Relaxed structures: CsNa2TaS4

Films of CsNa2TaS4 with (100) faces were cut to different thicknesses. Each has the bulk's composition, and bare surfaces. Indices refer to the conventional cell of the ordered crystal (I-42m). The in-plane lattice was held at the bulk's, and all atoms relaxed.

CsNa2TaS4 (I-42m), relaxed in HSE06:
{"group": "I-42m", "cell": {"a": 7.271, "c": 9.086}, "sites": [["Cs", "2a", 0, 0, 0], ["Na", "4d", 0, 0.5, 0.25], ["S", "8i", 0.1808, 0.1808, 0.6447], ["Ta", "2b", 0, 0, 0.5]]}

The (100) surface of CsNa2TaS4 (I-42m), 3.6 Å film, relaxed in HSE06:
8
Lattice="7.2768 0 0 0 9.0676 0 0 0 15.6321" pbc="T T F"
S 2.317 1.368 6.549
S 4.96 7.7 6.549
Ta 3.638 0 7.816
Na 0 1.533 7.816
Cs 3.638 4.534 7.816
Na 0 7.534 7.816
S 4.96 1.368 9.083
S 2.317 7.7 9.083

The (100) surface of CsNa2TaS4 (I-42m), 3.6 Å film, relaxed in PBEsol:
8
Lattice="7.2193 0 0 0 8.8257 0 0 0 15.6321" pbc="T T F"
S 2.301 1.368 6.54
S 4.918 7.457 6.54
Ta 3.61 0 7.816
Na 0 1.53 7.816
Cs 3.61 4.413 7.816
Na 0 7.296 7.816
S 4.918 1.368 9.092
S 2.301 7.457 9.092

The (100) surface of CsNa2TaS4 (I-42m), 3.6 Å film, relaxed in r2SCAN:
8
Lattice="7.2653 0 0 0 8.9817 0 0 0 15.6321" pbc="T T F"
S 2.311 1.363 6.54
S 4.954 7.619 6.54
Ta 3.633 0 7.816
Na 0 1.528 7.816
Cs 3.633 4.491 7.816
Na 0 7.453 7.816
S 4.954 1.363 9.092
S 2.311 7.619 9.092

The (100) surface of CsNa2TaS4 (I-42m), 7.2 Å film, relaxed in HSE06:
16
Lattice="7.2768 0 0 0 9.0676 0 0 0 19.2417" pbc="T T F"
S 2.585 1.486 6.439
S 4.692 7.581 6.439
Cs 3.638 4.534 7.244
Ta 3.638 0 7.74
Na 0.636 1.642 8.387
Na 6.64 7.425 8.387
S 5.271 0.982 9.068
S 2.006 8.086 9.068
S 1.632 3.552 10.174
S 5.644 5.516 10.174
Na 4.275 2.891 10.854
Na 3.002 6.176 10.854
Ta 0 4.534 11.501
Cs 0 0 11.998
S 6.223 3.048 12.803
S 1.054 6.02 12.803

The (100) surface of CsNa2TaS4 (I-42m), 7.2 Å film, relaxed in PBEsol:
16
Lattice="7.2193 0 0 0 8.8257 0 0 0 19.2417" pbc="T T F"
S 2.559 1.476 6.396
S 4.66 7.349 6.396
Cs 3.61 4.413 7.418
Ta 3.61 0 7.712
Na 0.625 1.625 8.327
Na 6.594 7.201 8.327
S 5.232 1.008 9.028
S 1.988 7.818 9.028
S 1.622 3.405 10.214
S 5.597 5.421 10.214
Na 4.235 2.788 10.915
Na 2.984 6.037 10.915
Ta 0 4.413 11.53
Cs 0 0 11.823
S 6.169 2.937 12.845
S 1.05 5.889 12.845

The (100) surface of CsNa2TaS4 (I-42m), 7.2 Å film, relaxed in r2SCAN:
16
Lattice="7.2653 0 0 0 8.9817 0 0 0 19.2417" pbc="T T F"
S 2.554 1.468 6.408
S 4.711 7.514 6.408
Cs 3.633 4.491 7.308
Ta 3.633 0 7.715
Na 0.626 1.63 8.362
Na 6.639 7.352 8.362
S 5.253 1.015 9.041
S 2.012 7.967 9.041
S 1.62 3.476 10.201
S 5.645 5.506 10.201
Na 4.259 2.861 10.88
Na 3.007 6.121 10.88
Ta 0 4.491 11.526
Cs 0 0 11.934
S 6.187 3.023 12.833
S 1.079 5.958 12.833

The (100) surface of CsNa2TaS4 (I-42m), 10.8 Å film, relaxed in HSE06:
24
Lattice="7.2768 0 0 0 9.0676 0 0 0 22.8514" pbc="T T F"
S 2.428 1.39 6.431
S 4.849 7.677 6.431
Cs 3.638 4.534 7.633
Ta 3.638 0 7.722
Na 0.276 1.791 8.011
Na 7.001 7.277 8.011
S 5.05 1.253 9.055
S 2.227 7.814 9.055
S 1.343 3.237 10.12
S 5.934 5.83 10.12
Cs 0 0 11.426
Na 3.638 2.221 11.426
Ta 0 4.534 11.426
Na 3.638 6.846 11.426
S 5.934 3.237 12.731
S 1.343 5.83 12.731
S 2.227 1.253 13.796
S 5.05 7.814 13.796
Na 7.001 1.791 14.841
Na 0.276 7.277 14.841
Ta 3.638 0 15.129
Cs 3.638 4.534 15.218
S 4.849 1.39 16.42
S 2.428 7.677 16.42

The (100) surface of CsNa2TaS4 (I-42m), 10.8 Å film, relaxed in PBEsol:
24
Lattice="7.2193 0 0 0 8.8257 0 0 0 22.8514" pbc="T T F"
S 2.434 1.403 6.441
S 4.785 7.423 6.441
Cs 3.61 4.413 7.742
Ta 3.61 0 7.75
Na 0.281 1.743 7.999
Na 6.939 7.083 7.999
S 5.034 1.237 9.079
S 2.185 7.589 9.079
S 1.343 3.117 10.123
S 5.877 5.709 10.123
Cs 0 0 11.426
Na 3.61 2.127 11.426
Ta 0 4.413 11.426
Na 3.61 6.699 11.426
S 5.877 3.117 12.728
S 1.343 5.709 12.728
S 2.185 1.237 13.772
S 5.034 7.589 13.772
Na 6.939 1.743 14.853
Na 0.281 7.083 14.853
Ta 3.61 0 15.101
Cs 3.61 4.413 15.11
S 4.785 1.403 16.411
S 2.434 7.423 16.411

The (100) surface of CsNa2TaS4 (I-42m), 10.8 Å film, relaxed in r2SCAN:
24
Lattice="7.2653 0 0 0 8.9817 0 0 0 22.8514" pbc="T T F"
S 2.394 1.362 6.436
S 4.871 7.62 6.436
Cs 3.633 4.491 7.64
Ta 3.633 0 7.737
Na 0.242 1.79 8.001
Na 7.023 7.191 8.001
S 5.021 1.285 9.069
S 2.244 7.697 9.069
S 1.342 3.193 10.115
S 5.923 5.789 10.115
Cs 0 0 11.426
Na 3.633 2.21 11.426
Ta 0 4.491 11.426
Na 3.633 6.772 11.426
S 5.923 3.193 12.737
S 1.342 5.789 12.737
S 2.244 1.285 13.783
S 5.021 7.697 13.783
Na 7.023 1.79 14.851
Na 0.242 7.191 14.851
Ta 3.633 0 15.114
Cs 3.633 4.491 15.212
S 4.871 1.362 16.415
S 2.394 7.62 16.415

The (100) surface of CsNa2TaS4 (I-42m), 14.4 Å film, relaxed in HSE06:
32
Lattice="7.2768 0 0 0 9.0676 0 0 0 26.461" pbc="T T F"
S 2.58 1.496 6.393
S 4.697 7.572 6.393
Cs 3.638 4.534 7.51
Ta 3.638 0 7.683
Na 0.56 1.639 8.225
Na 6.717 7.428 8.225
S 5.225 1.027 9.027
S 2.052 8.04 9.027
S 1.502 3.402 10.165
S 5.775 5.666 10.165
Na 3.866 2.255 11.238
Na 3.411 6.813 11.238
Ta 0 4.534 11.458
Cs 0 0 11.717
S 6.131 3.094 12.789
S 1.146 5.973 12.789
S 2.492 1.439 13.672
S 4.784 7.628 13.672
Cs 3.638 4.534 14.744
Ta 3.638 0 15.003
Na 0.228 2.279 15.223
Na 7.049 6.789 15.223
S 5.14 1.132 16.296
S 2.137 7.936 16.296
S 1.586 3.506 17.434
S 5.69 5.561 17.434
Na 4.198 2.895 18.236
Na 3.079 6.173 18.236
Ta 0 4.534 18.778
Cs 0 0 18.951
S 6.219 3.038 20.068
S 1.058 6.03 20.068

The (100) surface of CsNa2TaS4 (I-42m), 14.4 Å film, relaxed in PBEsol:
32
Lattice="7.2193 0 0 0 8.8257 0 0 0 26.461" pbc="T T F"
S 2.562 1.49 6.403
S 4.657 7.336 6.403
Ta 3.61 0 7.709
Cs 3.61 4.413 7.653
Na 0.548 1.619 8.215
Na 6.671 7.207 8.215
S 5.193 1.039 9.042
S 2.027 7.786 9.042
S 1.491 3.276 10.207
S 5.728 5.55 10.207
Na 3.853 2.196 11.255
Na 3.367 6.629 11.255
Ta 0 4.413 11.504
Cs 0 0 11.678
S 6.061 2.985 12.835
S 1.158 5.84 12.835
S 2.451 1.427 13.626
S 4.768 7.398 13.626
Cs 3.61 4.413 14.783
Ta 3.61 0 14.957
Na 0.243 2.217 15.206
Na 6.976 6.609 15.206
S 5.101 1.137 16.254
S 2.118 7.689 16.254
S 1.583 3.373 17.419
S 5.636 5.452 17.419
Na 4.158 2.794 18.246
Na 3.061 6.031 18.246
Cs 0 0 18.808
Ta 0 4.413 18.752
S 6.172 2.923 20.058
S 1.048 5.903 20.058

The (100) surface of CsNa2TaS4 (I-42m), 14.4 Å film, relaxed in r2SCAN:
32
Lattice="7.2653 0 0 0 8.9817 0 0 0 26.461" pbc="T T F"
S 2.546 1.473 6.379
S 4.719 7.508 6.379
Cs 3.633 4.491 7.545
Ta 3.633 0 7.677
Na 0.537 1.638 8.206
Na 6.728 7.344 8.206
S 5.201 1.065 9.018
S 2.064 7.917 9.018
S 1.491 3.341 10.176
S 5.774 5.64 10.176
Na 3.857 2.237 11.251
Na 3.408 6.744 11.251
Ta 0 4.491 11.473
Cs 0 0 11.677
S 6.104 3.061 12.806
S 1.161 5.921 12.806
S 2.472 1.43 13.655
S 4.794 7.552 13.655
Cs 3.633 4.491 14.784
Ta 3.633 0 14.988
Na 0.224 2.254 15.21
Na 7.041 6.728 15.21
S 5.124 1.15 16.285
S 2.141 7.832 16.285
S 1.568 3.426 17.443
S 5.697 5.556 17.443
Na 4.17 2.853 18.255
Na 3.096 6.129 18.255
Ta 0 4.491 18.784
Cs 0 0 18.916
S 6.179 3.017 20.082
S 1.087 5.964 20.082
